Relaxed structures: CeAu4Zn2

In CeAu4Zn2, one Au atom in 16 was replaced by Ni, Cu or Ag. All runs used one cell of 28 atoms, in which the atoms and the lattice relaxed.

Ni substituting for Au in CeAu4Zn2 (I4/mmm), 1 in 16, spin-polarized, relaxed in PBEsol (VASP):
{"group": "Imm2", "cell": {"a": 9.653, "b": 10.531, "c": 9.742}, "sites": [["Au", "2a", 0, 0, 0.2932], ["Au", "2b", 0, 0.5, 0.3], ["Au", "2b", 0, 0.5, 0.7031], ["Au", "4c", 0.1826, 0, 0.5126], ["Au", "4c", 0.1978, 0.5, 0.5019], ["Au", "4d", 0, 0.2446, 0.7946], ["Au", "4d", 0, 0.251, 0.198], ["Au", "8e", 0.1978, 0.2529, 0.9978], ["Ce", "2a", 0, 0, 0.9811], ["Ce", "2b", 0, 0.5, 0.0003], ["Ce", "4d", 0, 0.2497, 0.4982], ["Ni", "2a", 0, 0, 0.7162], ["Zn", "8e", 0.2431, 0.123, 0.7499], ["Zn", "8e", 0.2477, 0.1247, 0.2511]]}
